Relaxed structures: Ru2Al3

In Ru2Al3, every Ru atom was replaced by Ni, Cu or Ag. Each began in the structure of Ru2Al3, and the atoms and the lattice relaxed within its symmetry.

Ru2Al3 (I4/mmm), relaxed in AM05 (VASP):
{"group": "I4/mmm", "cell": {"a": 3.071, "c": 14.234}, "sites": [["Al", "2a", 0, 0, 0], ["Al", "4e", 0, 0, 0.1939], ["Ru", "4e", 0, 0, 0.3944]]}

Ru2Al3 (I4/mmm), relaxed in SCAN+rVV10 (VASP):
{"group": "I4/mmm", "cell": {"a": 3.059, "c": 14.244}, "sites": [["Al", "2a", 0, 0, 0], ["Al", "4e", 0, 0, 0.1932], ["Ru", "4e", 0, 0, 0.394]]}

Ni2Al3 (I4/mmm), relaxed in AM05 (VASP):
{"group": "I4/mmm", "cell": {"a": 2.95, "c": 14.335}, "sites": [["Al", "2a", 0, 0, 0], ["Al", "4e", 0, 0, 0.1888], ["Ni", "4e", 0, 0, 0.3987]]}

Ni2Al3 (I4/mmm), relaxed in SCAN+rVV10 (VASP):
{"group": "I4/mmm", "cell": {"a": 2.92, "c": 14.472}, "sites": [["Al", "2a", 0, 0, 0], ["Al", "4e", 0, 0, 0.1872], ["Ni", "4e", 0, 0, 0.3993]]}

Cu2Al3 (I4/mmm), relaxed in r2SCAN (our DFT code):
{"group": "I4/mmm", "cell": {"a": 2.75, "c": 18.185}, "sites": [["Al", "2a", 0, 0, 0], ["Al", "4e", 0, 0, 0.1907], ["Cu", "4e", 0, 0, 0.405]]}

Cu2Al3 (I4/mmm), relaxed in AM05 (VASP):
{"group": "I4/mmm", "cell": {"a": 2.752, "c": 18.178}, "sites": [["Al", "2a", 0, 0, 0], ["Al", "4e", 0, 0, 0.1905], ["Cu", "4e", 0, 0, 0.4051]]}

Cu2Al3 (I4/mmm), relaxed in SCAN+rVV10 (VASP):
{"group": "I4/mmm", "cell": {"a": 2.802, "c": 17.282}, "sites": [["Al", "2a", 0, 0, 0], ["Al", "4e", 0, 0, 0.1868], ["Cu", "4e", 0, 0, 0.4069]]}

Cu2Al3 (I4/mmm), relaxed in HSE06 (our DFT code):
{"group": "I4/mmm", "cell": {"a": 2.757, "c": 18.695}, "sites": [["Al", "2a", 0, 0, 0], ["Al", "4e", 0, 0, 0.1898], ["Cu", "4e", 0, 0, 0.4054]]}

Ag2Al3 (I4/mmm), unstable to distortion according to a learned potential, relaxed in r2SCAN (our DFT code):
{"group": "I4/mmm", "cell": {"a": 3.522, "c": 13.536}, "sites": [["Ag", "4e", 0, 0, 0.3954], ["Al", "2a", 0, 0, 0], ["Al", "4e", 0, 0, 0.1986]]}

Ag2Al3 (I4/mmm), unstable to distortion according to a learned potential, relaxed in PBEsol (Quantum ESPRESSO):
{"group": "I4/mmm", "cell": {"a": 3.508, "c": 13.47}, "sites": [["Ag", "4e", 0, 0, 0.395], ["Al", "2a", 0, 0, 0], ["Al", "4e", 0, 0, 0.1981]]}

Ag2Al3 (I4/mmm), unstable to distortion according to a learned potential, relaxed in AM05 (VASP):
{"group": "I4/mmm", "cell": {"a": 3.493, "c": 13.523}, "sites": [["Ag", "4e", 0, 0, 0.3954], ["Al", "2a", 0, 0, 0], ["Al", "4e", 0, 0, 0.1984]]}

Ag2Al3 (I4/mmm), unstable to distortion according to a learned potential, relaxed in SCAN+rVV10 (VASP):
{"group": "I4/mmm", "cell": {"a": 3.48, "c": 13.482}, "sites": [["Ag", "4e", 0, 0, 0.3938], ["Al", "2a", 0, 0, 0], ["Al", "4e", 0, 0, 0.1975]]}

Ag2Al3 (I4/mmm), unstable to distortion according to a learned potential, relaxed in HSE06 (our DFT code):
{"group": "I4/mmm", "cell": {"a": 3.552, "c": 13.56}, "sites": [["Ag", "4e", 0, 0, 0.3954], ["Al", "2a", 0, 0, 0], ["Al", "4e", 0, 0, 0.1983]]}

Ag2Al3 (I4/mmm), held on the lattice of Ru2Al3, relaxed in r2SCAN (our DFT code):
{"group": "I4/mmm", "cell": {"a": 3.078, "c": 14.267}, "sites": [["Ag", "4e", 0, 0, 0.3981], ["Al", "2a", 0, 0, 0], ["Al", "4e", 0, 0, 0.201]]}

Ag2Al3 (I4/mmm), held on the lattice of Ru2Al3, relaxed in PBEsol (Quantum ESPRESSO):
{"group": "I4/mmm", "cell": {"a": 3.075, "c": 14.23}, "sites": [["Ag", "4e", 0, 0, 0.398], ["Al", "2a", 0, 0, 0], ["Al", "4e", 0, 0, 0.2006]]}

Ag2Al3 (I4/mmm), held on the lattice of Ru2Al3, relaxed in AM05 (VASP):
{"group": "I4/mmm", "cell": {"a": 3.071, "c": 14.234}, "sites": [["Ag", "4e", 0, 0, 0.3982], ["Al", "2a", 0, 0, 0], ["Al", "4e", 0, 0, 0.2005]]}

Ag2Al3 (I4/mmm), held on the lattice of Ru2Al3, relaxed in SCAN+rVV10 (VASP):
{"group": "I4/mmm", "cell": {"a": 3.059, "c": 14.242}, "sites": [["Ag", "4e", 0, 0, 0.3972], ["Al", "2a", 0, 0, 0], ["Al", "4e", 0, 0, 0.1993]]}

Ag2Al3 (I4/mmm), held on the lattice of Ru2Al3, relaxed in HSE06 (our DFT code):
{"group": "I4/mmm", "cell": {"a": 3.065, "c": 14.272}, "sites": [["Ag", "4e", 0, 0, 0.3981], ["Al", "2a", 0, 0, 0], ["Al", "4e", 0, 0, 0.2006]]}
